Relaxed structures: SiGe4

Biaxial strain was applied to SiGe4 in the (11-20) plane. Positive strain is tensile. Indices refer to the conventional cell of the ordered crystal (R-3m). On the cubic axes of the simpler crystal in which Ge and Si aren't told apart, (11-20) is of the type {110}. The atoms and the rest of the lattice relaxed, so that the only stress is the imposed one.

SiGe4 (R-3m), relaxed in HSE06 (VASP):
{"group": "R-3m", "cell": {"a": 3.975, "c": 48.648}, "sites": [["Ge", "6c", 0, 0, 0.0738], ["Ge", "6c", 0, 0, 0.1244], ["Ge", "6c", 0, 0, 0.2765], ["Ge", "6c", 0, 0, 0.4747], ["Si", "6c", 0, 0, 0.3259]]}

SiGe4 (R-3m), -2% biaxial strain in the (11-20) plane, relaxed in HSE06 (VASP):
{"group": "C2/m", "cell": {"a": 6.757, "b": 4.015, "c": 16.073, "beta": 98.05}, "sites": [["Ge", "4i", 0.0241, 0.5, 0.5761], ["Ge", "4i", 0.0752, 0, 0.2216], ["Ge", "4i", 0.1231, 0, 0.3736], ["Ge", "4i", 0.2224, 0.5, 0.1711], ["Si", "4i", 0.175, 0.5, 0.0219]]}

SiGe4 (R-3m), -2% biaxial strain in the (11-20) plane, relaxed in PBEsol (VASP):
{"group": "C2/m", "cell": {"a": 6.746, "b": 4.017, "c": 16.044, "beta": 98.06}, "sites": [["Ge", "4i", 0.0239, 0.5, 0.5761], ["Ge", "4i", 0.0757, 0, 0.2216], ["Ge", "4i", 0.1229, 0, 0.3736], ["Ge", "4i", 0.2223, 0.5, 0.1711], ["Si", "4i", 0.1752, 0.5, 0.0218]]}

SiGe4 (R-3m), -2% biaxial strain in the (11-20) plane, relaxed in r2SCAN (VASP):
{"group": "C2/m", "cell": {"a": 6.747, "b": 4.013, "c": 16.055, "beta": 98.05}, "sites": [["Ge", "4i", 0.0236, 0.5, 0.576], ["Ge", "4i", 0.0757, 0, 0.2218], ["Ge", "4i", 0.1235, 0, 0.3737], ["Ge", "4i", 0.2226, 0.5, 0.1712], ["Si", "4i", 0.1751, 0.5, 0.022]]}

SiGe4 (R-3m), -1% biaxial strain in the (11-20) plane, relaxed in HSE06 (VASP):
{"group": "C2/m", "cell": {"a": 6.826, "b": 3.996, "c": 16.237, "beta": 98.05}, "sites": [["Ge", "4i", 0.0246, 0.5, 0.5759], ["Ge", "4i", 0.0746, 0, 0.2217], ["Ge", "4i", 0.1239, 0, 0.3734], ["Ge", "4i", 0.2231, 0.5, 0.1708], ["Si", "4i", 0.1745, 0.5, 0.0221]]}

SiGe4 (R-3m), -1% biaxial strain in the (11-20) plane, relaxed in PBEsol (VASP):
{"group": "C2/m", "cell": {"a": 6.815, "b": 3.994, "c": 16.207, "beta": 98.06}, "sites": [["Ge", "4i", 0.0247, 0.5, 0.5758], ["Ge", "4i", 0.0747, 0, 0.2219], ["Ge", "4i", 0.1237, 0, 0.3734], ["Ge", "4i", 0.223, 0.5, 0.1709], ["Si", "4i", 0.1746, 0.5, 0.0221]]}

SiGe4 (R-3m), -1% biaxial strain in the (11-20) plane, relaxed in r2SCAN (VASP):
{"group": "C2/m", "cell": {"a": 6.816, "b": 3.993, "c": 16.219, "beta": 98.05}, "sites": [["Ge", "4i", 0.0247, 0.5, 0.5758], ["Ge", "4i", 0.0746, 0, 0.2221], ["Ge", "4i", 0.1237, 0, 0.3734], ["Ge", "4i", 0.223, 0.5, 0.171], ["Si", "4i", 0.1746, 0.5, 0.0223]]}

SiGe4 (R-3m), +1% biaxial strain in the (11-20) plane, relaxed in HSE06 (VASP):
{"group": "C2/m", "cell": {"a": 6.964, "b": 3.963, "c": 16.565, "beta": 98.05}, "sites": [["Ge", "4i", 0.0257, 0.5, 0.5756], ["Ge", "4i", 0.0736, 0, 0.222], ["Ge", "4i", 0.125, 0, 0.3731], ["Ge", "4i", 0.2242, 0.5, 0.1705], ["Si", "4i", 0.1738, 0.5, 0.0226]]}

SiGe4 (R-3m), +1% biaxial strain in the (11-20) plane, relaxed in PBEsol (VASP):
{"group": "C2/m", "cell": {"a": 6.953, "b": 3.957, "c": 16.535, "beta": 98.06}, "sites": [["Ge", "4i", 0.0256, 0.5, 0.5755], ["Ge", "4i", 0.0736, 0, 0.2222], ["Ge", "4i", 0.1252, 0, 0.373], ["Ge", "4i", 0.2243, 0.5, 0.1704], ["Si", "4i", 0.1737, 0.5, 0.0225]]}

SiGe4 (R-3m), +1% biaxial strain in the (11-20) plane, relaxed in r2SCAN (VASP):
{"group": "C2/m", "cell": {"a": 6.954, "b": 3.96, "c": 16.547, "beta": 98.05}, "sites": [["Ge", "4i", 0.0255, 0.5, 0.5755], ["Ge", "4i", 0.0736, 0, 0.2223], ["Ge", "4i", 0.1251, 0, 0.373], ["Ge", "4i", 0.224, 0.5, 0.1706], ["Si", "4i", 0.1739, 0.5, 0.0227]]}

SiGe4 (R-3m), +2% biaxial strain in the (11-20) plane, relaxed in HSE06 (VASP):
{"group": "C2/m", "cell": {"a": 7.032, "b": 3.941, "c": 16.729, "beta": 98.05}, "sites": [["Ge", "4i", 0.0262, 0.5, 0.5754], ["Ge", "4i", 0.0729, 0, 0.2222], ["Ge", "4i", 0.1256, 0, 0.3729], ["Ge", "4i", 0.2246, 0.5, 0.1703], ["Si", "4i", 0.1734, 0.5, 0.0228]]}

SiGe4 (R-3m), +2% biaxial strain in the (11-20) plane, relaxed in PBEsol (VASP):
{"group": "C2/m", "cell": {"a": 7.022, "b": 3.94, "c": 16.698, "beta": 98.06}, "sites": [["Ge", "4i", 0.0263, 0.5, 0.5753], ["Ge", "4i", 0.0728, 0, 0.2222], ["Ge", "4i", 0.1256, 0, 0.3728], ["Ge", "4i", 0.2247, 0.5, 0.1702], ["Si", "4i", 0.1733, 0.5, 0.0227]]}

SiGe4 (R-3m), +2% biaxial strain in the (11-20) plane, relaxed in r2SCAN (VASP):
{"group": "C2/m", "cell": {"a": 7.023, "b": 3.948, "c": 16.71, "beta": 98.05}, "sites": [["Ge", "4i", 0.0258, 0.5, 0.5754], ["Ge", "4i", 0.073, 0, 0.2223], ["Ge", "4i", 0.1256, 0, 0.3729], ["Ge", "4i", 0.2243, 0.5, 0.1704], ["Si", "4i", 0.1736, 0.5, 0.0228]]}

SiGe4 (R-3m), +2% biaxial strain in the (11-20) plane, other dimensions held, relaxed in HSE06 (VASP):
{"group": "C2/m", "cell": {"a": 7.032, "b": 3.981, "c": 16.729, "beta": 98.05}, "sites": [["Ge", "4i", 0.0259, 0.5, 0.5755], ["Ge", "4i", 0.0733, 0, 0.2221], ["Ge", "4i", 0.1251, 0, 0.373], ["Ge", "4i", 0.2242, 0.5, 0.1704], ["Si", "4i", 0.1737, 0.5, 0.0227]]}

SiGe4 (R-3m), +2% biaxial strain in the (11-20) plane, other dimensions held, relaxed in PBEsol (VASP):
{"group": "C2/m", "cell": {"a": 7.022, "b": 3.974, "c": 16.698, "beta": 98.06}, "sites": [["Ge", "4i", 0.0259, 0.5, 0.5755], ["Ge", "4i", 0.0732, 0, 0.2221], ["Ge", "4i", 0.1252, 0, 0.3729], ["Ge", "4i", 0.2242, 0.5, 0.1704], ["Si", "4i", 0.1736, 0.5, 0.0226]]}

SiGe4 (R-3m), +2% biaxial strain in the (11-20) plane, other dimensions held, relaxed in r2SCAN (VASP):
{"group": "C2/m", "cell": {"a": 7.023, "b": 3.975, "c": 16.71, "beta": 98.05}, "sites": [["Ge", "4i", 0.0257, 0.5, 0.5755], ["Ge", "4i", 0.0733, 0, 0.2222], ["Ge", "4i", 0.1253, 0, 0.373], ["Ge", "4i", 0.2242, 0.5, 0.1704], ["Si", "4i", 0.1737, 0.5, 0.0227]]}
